Relaxed structures: Al2O3

Shear strain was applied to Al2O3 between [001] and [010]. The strain is the decrease of the right angle between them, in hundredths of a radian. Only the atoms relaxed in the strained cells.

Al2O3 (Pna21), +1.5% shear strain between [001] and [010], relaxed in PBE (VASP):
{"group": "Pc", "cell": {"a": 8.397, "b": 4.885, "c": 12.238, "beta": 132.46}, "sites": [["Al", "2a", 0.0373, 0.422, 0.5062], ["Al", "2a", 0.144, 0.4368, 0.296], ["Al", "2a", 0.3579, 0.0734, 0.207], ["Al", "2a", 0.4753, 0.0756, 0.0062], ["Al", "2a", 0.5532, 0.4271, 0.7071], ["Al", "2a", 0.6769, 0.4349, 0.5169], ["Al", "2a", 0.855, 0.0666, 0.0153], ["Al", "2a", 0.9488, 0.0644, 0.7935], ["O", "2a", 0.0497, 0.4066, 0.8802], ["O", "2a", 0.1292, 0.2731, 0.1413], ["O", "2a", 0.2119, 0.0926, 0.3798], ["O", "2a", 0.3154, 0.268, 0.6473], ["O", "2a", 0.4122, 0.4069, 0.9126], ["O", "2a", 0.4782, 0.2316, 0.1476], ["O", "2a", 0.5667, 0.0941, 0.4057], ["O", "2a", 0.6534, 0.229, 0.6421], ["O", "2a", 0.7451, 0.4065, 0.9059], ["O", "2a", 0.8098, 0.2274, 0.1347], ["O", "2a", 0.9139, 0.0929, 0.4119], ["O", "2a", 0.9582, 0.2702, 0.6347]]}

Al2O3 (Pna21), +3% shear strain between [001] and [010], relaxed in PBE (VASP):
{"group": "Pc", "cell": {"a": 8.398, "b": 4.885, "c": 12.145, "beta": 132.0}, "sites": [["Al", "2a", 0.0374, 0.4204, 0.5062], ["Al", "2a", 0.1472, 0.437, 0.2975], ["Al", "2a", 0.3562, 0.0739, 0.2069], ["Al", "2a", 0.4758, 0.0748, 0.0064], ["Al", "2a", 0.5517, 0.4271, 0.7073], ["Al", "2a", 0.6775, 0.4353, 0.5177], ["Al", "2a", 0.8538, 0.0676, 0.0144], ["Al", "2a", 0.9494, 0.0654, 0.7924], ["O", "2a", 0.0507, 0.4066, 0.8804], ["O", "2a", 0.1283, 0.2745, 0.1409], ["O", "2a", 0.2128, 0.0917, 0.3796], ["O", "2a", 0.3145, 0.2675, 0.6471], ["O", "2a", 0.4135, 0.4071, 0.9129], ["O", "2a", 0.4774, 0.2318, 0.1476], ["O", "2a", 0.5666, 0.0942, 0.4055], ["O", "2a", 0.6533, 0.2299, 0.6426], ["O", "2a", 0.7452, 0.4072, 0.9059], ["O", "2a", 0.8088, 0.2264, 0.1346], ["O", "2a", 0.9146, 0.0924, 0.4117], ["O", "2a", 0.9574, 0.2686, 0.6346]]}

Al2O3 (Pna21), +4.5% shear strain between [001] and [010], relaxed in PBE (VASP):
{"group": "Pc", "cell": {"a": 8.399, "b": 4.885, "c": 12.053, "beta": 131.54}, "sites": [["Al", "2a", 0.0373, 0.4184, 0.5064], ["Al", "2a", 0.1504, 0.4367, 0.2991], ["Al", "2a", 0.3546, 0.0745, 0.2069], ["Al", "2a", 0.4765, 0.0745, 0.0067], ["Al", "2a", 0.5502, 0.4268, 0.7073], ["Al", "2a", 0.6781, 0.4355, 0.5184], ["Al", "2a", 0.8526, 0.0689, 0.0134], ["Al", "2a", 0.9501, 0.0667, 0.7914], ["O", "2a", 0.0516, 0.4071, 0.8806], ["O", "2a", 0.1275, 0.2762, 0.1405], ["O", "2a", 0.2137, 0.0903, 0.3795], ["O", "2a", 0.3137, 0.2668, 0.6469], ["O", "2a", 0.4147, 0.4079, 0.9133], ["O", "2a", 0.4767, 0.2322, 0.1477], ["O", "2a", 0.5666, 0.094, 0.4053], ["O", "2a", 0.6533, 0.2304, 0.6431], ["O", "2a", 0.7453, 0.408, 0.9058], ["O", "2a", 0.8077, 0.2257, 0.1344], ["O", "2a", 0.9152, 0.0916, 0.4113], ["O", "2a", 0.9565, 0.2667, 0.6343]]}
